Monoclinic SnPb2ZnSeTe3 from first principles

SnPb2ZnSeTe3 was modelled from Pb3HgSeTe3 (Amm2; itself made from PbTe by substitution) by replacing Hg by Zn, then replacing 33.3% of the Pb by Sn in an ordered pattern.

We optimised the atoms and lattice with plane-wave r2SCAN in our DFT code, keeping the symmetry. For comparison we relaxed it with the hybrid HSE06 (our DFT code) and PBEsol (our DFT code).

Computing times, on virtual CPUs of a shared AMD EPYC server
Method | k-points | One run
r2SCAN (our DFT code) | 6×4×4 | 1.9 min on 1 CPU
PBEsol (our DFT code) | 6×4×4 | 78 s on 1 CPU
r2SCAN+rVV10 (VASP) | 6×4×4 | not given
TASK (VASP) | 6×4×4 | not given
B1WC (VASP) | 3×2×2 | not given
HSE06 (our DFT code) | 4×2×2 | 2.1 min on 1 CPU
One run is the wall time to compute the 8-atom cell from scratch, at fixed geometry with those k-points, plus any analysis of its bands, orbitals and charges, which differs between methods. Semilocal runs correct the energies, forces and stresses of HSE06 (our DFT code) for a coarse k-mesh, and a single run's time leaves them out.

Spin-orbit coupling is left out of the properties listed below, though the crystal holds Pb and Te. The HSE06 k-mesh is coarse, which can put its gap about 0.1 eV off.

Property | Method and value
Band gap (eV) | r2SCAN gives 0.56, HSE06 gives 0.69, PBEsol gives 0.04
Formation energy (eV/atom) | r2SCAN gives −0.425, HSE06 gives −0.414, PBEsol gives −0.320
Volume per atom (Å³) | r2SCAN gives 32.39, HSE06 gives 32.26, PBEsol gives 30.46
Bulk modulus (GPa) | PBEsol gives 33

In r2SCAN the gap is direct; the valence edge is mainly Te p and Sn s. TASK in the program VASP disagrees on the band gap, giving 1.08 eV.

At 0 K, r2SCAN finds no imaginary vibration at the zone centre, though local-orbital rev-vdW-DF2 in the program CP2K finds it unstable, with imaginary vibration at the zone centre (down to 38i cm⁻¹).

data_SnPb2ZnSeTe3
_symmetry_space_group_name_H-M 'Pm'
_symmetry_Int_Tables_number 6
_cell_length_a 7.699
_cell_length_b 4.434
_cell_length_c 7.764
_cell_angle_alpha 90
_cell_angle_beta 102.15
_cell_angle_gamma 90
loop_
_atom_site_label
_atom_site_fract_x
_atom_site_fract_y
_atom_site_fract_z
Se1 0.4435 0 0.4542
Te1 0.9883 0 0.9853
Te2 0.9482 0.5 0.5146
Te3 0.5123 0.5 0.9325
Zn1 0.8324 0.5 0.8303
Sn1 0.2797 0 0.7417
Pb1 0.2513 0.5 0.2669
Pb2 0.7442 0 0.2743